Computed properties of TiCr4Mo2 (R-3m)

This crystal was derived from VMo6 (R-3m) by replacing 66.7% of the Mo by Cr in an ordered pattern, then replacing V by Ti.

How was it computed?
Structure relaxed by r2SCAN in the program VASP. Also run on that structure: RPA@r2SCAN (VASP). Relaxed separately: PBEsol (VASP) and the machine-learned potential MACE-MPA-0.

Computing times, on virtual CPUs of a shared Intel Xeon server
Method | k-points | One run
r2SCAN (VASP) | 10×10×10 | not given
r2SCAN (GPAW) | 10×10×10 | 11 min on 8 CPUs
PBEsol (VASP) | 10×10×10 | not given
LAK (VASP) | 10×10×10 | not given
RPA@r2SCAN (VASP) | n/a | not given
MACE-MPA-0 | n/a | under 1 s on 1 CPU
One run is the wall time to compute the 7-atom cell from scratch, at fixed geometry with those k-points, plus any analysis of its bands, orbitals and charges, which differs between methods. The RPA's time for a cell covers about twenty starts of its program, on the primitive cell and several k-meshes, which count as one run.

The properties listed below are for a state with no moment on Cr. The RPA's numerical error is about 5 meV per atom in a crystal with a clear gap and 15 in one without, or at times three times that, so it doesn't resolve smaller differences. Its formation energies count from magnetic elements whose own energies can be 0.1 to 0.2 eV per atom off. The density of states is a broadened average over interpolated bands, and can be 20% or more from the value at the Fermi level itself.

Where are the atoms?
The crystal is trigonal, R-3m (No. 166, hexagonal axes), with a = 4.200 Å, c = 18.157 Å. Its sites are Ti 3a (0, 0, 0); Cr 6c (0, 0, 0.1472), 6c (0, 0, 0.2822); Mo 6c (0, 0, 0.4267).

What does the calculation predict?
Formation energy (eV/atom): r2SCAN gives 0.163, PBEsol gives −0.005, RPA@r2SCAN gives −0.006, MACE-MPA-0 gives 0.005
Volume per atom (Å³): r2SCAN gives 13.21, PBEsol gives 12.96, MACE-MPA-0 gives 13.58
Bulk modulus (GPa): MACE-MPA-0 gives 234
Density of states at E_F (states/eV per atom): r2SCAN gives 0.52, PBEsol gives 0.56

It has no band gap in r2SCAN.

What is known of its stability?
At 0 K, MACE-MPA-0 finds no imaginary vibration in a supercell of 56 atoms. In r2SCAN it is unstable against its elements.